Relaxed structures: Hf2Te

Films of Hf2Te with (100) faces were cut to different thicknesses. Each has the bulk's composition, and bare surfaces. The in-plane lattice was held at the bulk's, and all atoms relaxed.

The (100) surface of Hf2Te (C2/m), 7.5 Å film, relaxed in r2SCAN:
12
Lattice="3.7551 0 0 0 10.0899 0 0 0 18.1271" pbc="T T F"
Te 1.878 2.03 6.485
Hf 0 4.29 6.717
Hf 1.878 6.613 6.868
Te 0 8.803 7.207
Hf 0 1.22 8.632
Hf 1.878 3.877 9.016
Hf 0 6.174 9.111
Hf 1.878 8.831 9.495
Te 1.878 1.248 10.92
Hf 0 3.438 11.259
Hf 1.878 5.761 11.41
Te 0 8.021 11.642

The (100) surface of Hf2Te (C2/m), 7.5 Å film, relaxed in PBEsol:
12
Lattice="3.686 0 0 0 10.0113 0 0 0 18.1271" pbc="T T F"
Te 1.843 1.953 6.456
Hf 0 4.202 6.736
Hf 1.843 6.509 6.92
Te 0 8.707 7.23
Hf 0 1.211 8.607
Hf 1.843 3.818 8.974
Hf 0 6.155 9.153
Hf 1.843 8.762 9.52
Te 1.843 1.265 10.897
Hf 0 3.464 11.208
Hf 1.843 5.771 11.391
Te 0 8.019 11.671

The (100) surface of Hf2Te (C2/m), 15.1 Å film, relaxed in r2SCAN:
24
Lattice="3.7551 0 0 0 10.0899 0 0 0 25.6528" pbc="T T F"
Te 1.878 2.099 6.404
Hf 0 4.332 6.714
Hf 1.878 6.669 6.831
Te 0 8.862 7.067
Hf 0 1.255 8.5
Hf 1.878 3.863 8.996
Hf 0 6.195 9.057
Hf 1.878 8.805 9.354
Te 1.878 1.291 10.716
Hf 0 3.428 11.468
Hf 1.878 5.794 11.518
Te 0 8.066 11.528
Te 0 1.946 14.125
Hf 1.878 4.218 14.134
Hf 0 6.585 14.185
Te 1.878 8.721 14.936
Hf 1.878 1.208 16.298
Hf 0 3.817 16.596
Hf 1.878 6.149 16.657
Hf 0 8.757 17.153
Te 0 1.15 18.586
Hf 1.878 3.344 18.822
Hf 0 5.68 18.939
Te 1.878 7.914 19.249

The (100) surface of Hf2Te (C2/m), 15.1 Å film, relaxed in PBEsol:
24
Lattice="3.686 0 0 0 10.0113 0 0 0 25.6528" pbc="T T F"
Te 1.843 2.032 6.447
Hf 0 4.265 6.786
Hf 1.843 6.582 6.879
Te 0 8.778 7.137
Hf 0 1.244 8.549
Hf 1.843 3.803 9.021
Hf 0 6.156 9.111
Hf 1.843 8.72 9.419
Te 1.843 1.266 10.773
Hf 0 3.399 11.479
Hf 1.843 5.765 11.541
Te 0 8.038 11.583
Te 0 1.896 14.07
Hf 1.843 4.17 14.112
Hf 0 6.535 14.174
Te 1.843 8.669 14.88
Hf 1.843 1.214 16.234
Hf 0 3.779 16.542
Hf 1.843 6.131 16.631
Hf 0 8.69 17.104
Te 0 1.157 18.516
Hf 1.843 3.352 18.773
Hf 0 5.669 18.867
Te 1.843 7.903 19.206

The (100) surface of Hf2Te (C2/m), 22.6 Å film, relaxed in r2SCAN:
36
Lattice="3.7551 0 0 0 10.0899 0 0 0 33.1786" pbc="T T F"
Te 1.878 2.109 6.357
Hf 0 4.34 6.673
Hf 1.878 6.68 6.79
Te 0 8.874 7.02
Hf 0 1.266 8.453
Hf 1.878 3.874 8.953
Hf 0 6.203 9.016
Hf 1.878 8.812 9.31
Te 1.878 1.303 10.668
Hf 0 3.44 11.416
Hf 1.878 5.797 11.485
Te 0 8.068 11.479
Te 0 1.963 14.04
Hf 1.878 4.225 14.128
Hf 0 6.589 14.147
Te 1.878 8.73 14.818
Hf 1.878 1.217 16.146
Hf 0 3.815 16.578
Hf 1.878 6.159 16.6
Hf 0 8.756 17.033
Te 0 1.243 18.36
Hf 1.878 3.385 19.032
Hf 0 5.749 19.051
Te 1.878 8.01 19.139
Te 1.878 1.905 21.7
Hf 0 4.176 21.694
Hf 1.878 6.533 21.762
Te 0 8.671 22.51
Hf 0 1.162 23.869
Hf 1.878 3.771 24.162
Hf 0 6.099 24.226
Hf 1.878 8.707 24.726
Te 1.878 1.099 26.158
Hf 0 3.294 26.389
Hf 1.878 5.634 26.506
Te 0 7.865 26.822

The (100) surface of Hf2Te (C2/m), 22.6 Å film, relaxed in PBEsol:
36
Lattice="3.686 0 0 0 10.0113 0 0 0 33.1786" pbc="T T F"
Te 1.843 2.032 6.443
Hf 0 4.265 6.785
Hf 1.843 6.583 6.878
Te 0 8.779 7.137
Hf 0 1.246 8.546
Hf 1.843 3.806 9.021
Hf 0 6.157 9.114
Hf 1.843 8.718 9.42
Te 1.843 1.268 10.768
Hf 0 3.402 11.468
Hf 1.843 5.757 11.549
Te 0 8.03 11.58
Te 0 1.904 14.027
Hf 1.843 4.17 14.146
Hf 0 6.534 14.182
Te 1.843 8.673 14.816
Hf 1.843 1.221 16.138
Hf 0 3.762 16.555
Hf 1.843 6.133 16.624
Hf 0 8.675 17.04
Te 0 1.222 18.363
Hf 1.843 3.362 18.997
Hf 0 5.725 19.032
Te 1.843 7.992 19.152
Te 1.843 1.865 21.599
Hf 0 4.139 21.63
Hf 1.843 6.493 21.71
Te 0 8.628 22.411
Hf 0 1.178 23.758
Hf 1.843 3.739 24.065
Hf 0 6.089 24.158
Hf 1.843 8.65 24.633
Te 1.843 1.117 26.041
Hf 0 3.312 26.301
Hf 1.843 5.631 26.394
Te 0 7.864 26.736
